Orthorhombic Cu3AgO4 from first principles

Cu3AgO4 was modelled from AgO (C2/c) by replacing 75% of the Ag by Cu in an ordered pattern, then rearranging the Cu and Ag atoms into a pattern of space group Cccm.

Method
Our DFT code relaxed the cell in r2SCAN, with our DFT code's soft PAW datasets, plane waves to 500 eV, Gaussian smearing of 0.1 eV. That geometry also served for the hybrid HSE06 (our DFT code). A copy was also relaxed with PBEsol (our DFT code).

Computing times, on virtual CPUs of a shared AMD EPYC server
Method | k-points | One run
r2SCAN (our DFT code) | 6×6×6 | 1.9 min on 1 CPU
r2SCAN (VASP) | 6×6×6 | not given
PBEsol (our DFT code) | 6×6×6 | 79 s on 1 CPU
r2SCAN (our DFT code, second run) | 6×6×6 | 2.3 min on 2 CPUs
HSE06 (our DFT code) | 6×6×6 | 1.9 min on 8 CPUs
RPA@r2SCAN (VASP) | n/a | not given
PBEsol+DMFT (w2dynamics) | 12×6×6 | not given
One run is the wall time to compute the 16-atom cell from scratch, at fixed geometry with those k-points, plus any analysis of its bands, orbitals and charges, which differs between methods. The RPA's time for a cell covers about twenty starts of its program, on the primitive cell and several k-meshes, which count as one run. DMFT's k-points and times are for primitive cells, which can have fewer atoms, and one run covers its bands and all the iterations of its loop.

HSE06 tends to make a metal's bands too wide and its moments too large, so a GGA is often nearer to measurement. The density of states is a broadened average over interpolated bands, and can be 20% or more from the value at the Fermi level itself.

Structure
The crystal is orthorhombic (Cmmm). Its 16-atom cell in fractional coordinates:
a, b, c = 6.116, 6.046, 6.046 Å; α, β, γ = 56.47°, 90°, 90°
O 0 0.6215 0.6215
O 0.5 0.1412 0.1412
O 0.5 0.6215 0.6215
O 0 0.1412 0.1412
O 0 0.8588 0.8588
O 0.5 0.3785 0.3785
O 0.5 0.8588 0.8588
O 0 0.3785 0.3785
Cu 0.25 0.5 0.5
Cu 0.75 0.5 0.5
Cu 0.5 0 0.5
Cu 0 0.5 0
Cu 0 0 0.5
Cu 0.5 0.5 0
Ag 0.75 0 0
Ag 0.25 0 0

Properties
Method | Formation energy (eV/atom) | Volume per atom (Å³) | Density of states within 0.4 eV of E_F (states/eV per atom)
r2SCAN | −0.554 | 11.65 | 0.55
HSE06 | n/a | n/a | 0.39
PBEsol | −0.467 | 11.54 | 0.56

It has no band gap in r2SCAN, and the states at the Fermi level are mainly O p and Cu d. It has none in HSE06 either. Dynamical mean-field theory (PBEsol+DMFT in w2dynamics; U = 9.4 eV and J = 0.98 eV on Cu d; a static U of 8 eV on O p) describes the paramagnet at 600 K. Such results depend on U and J, and some true Mott insulators stay metals. The paramagnet is a metal whose carriers scatter off the localised d electrons of Cu, so no mass enhancement is given. It has unscreened d moments of up to 0.8 μB.

Stability
At 0 K, the machine-learned potential MACE-MPA-0 finds no imaginary vibration at the zone centre. In r2SCAN another ordering, of space group Fmmm, lies 31 meV/atom lower. The RPA's numerical error is about 5 meV per atom in a crystal with a clear gap and 15 in one without, or at times three times that, so it doesn't resolve smaller differences. In RPA@r2SCAN (VASP), at the r2SCAN geometry, this crystal's formation energy from the elements is −0.483 eV/atom, and another ordering, of space group Fmmm, lies 26 meV/atom lower.